Relaxed structures: CdTe

In CdTe, every Te atom was replaced by S or Se. Each began in the structure of CdTe, and the atoms and the lattice relaxed within its symmetry.

CdTe (P3121), relaxed in B1WC (VASP):
{"group": "P3_121", "cell": {"a": 4.501, "c": 10.285}, "sites": [["Cd", "3a", 0, 0.4995, "2/3"], ["Te", "3b", 0, 0.4998, "1/6"]]}

CdS (P3121), relaxed in r2SCAN (VASP):
{"group": "P3_121", "cell": {"a": 4.041, "c": 9.586}, "sites": [["Cd", "3a", 0, 0.5108, "2/3"], ["S", "3b", 0, 0.5053, "1/6"]]}

CdS (P3121), relaxed in B1WC (VASP):
{"group": "P3_121", "cell": {"a": 3.998, "c": 9.448}, "sites": [["Cd", "3a", 0, 0.4859, "2/3"], ["S", "3b", 0, 0.4927, "1/6"]]}

CdSe (P3121), relaxed in LDA (VASP):
{"group": "P3_121", "cell": {"a": 4.114, "c": 9.668}, "sites": [["Cd", "3a", 0, 0.411, "2/3"], ["Se", "3b", 0, 0.451, "1/6"]]}
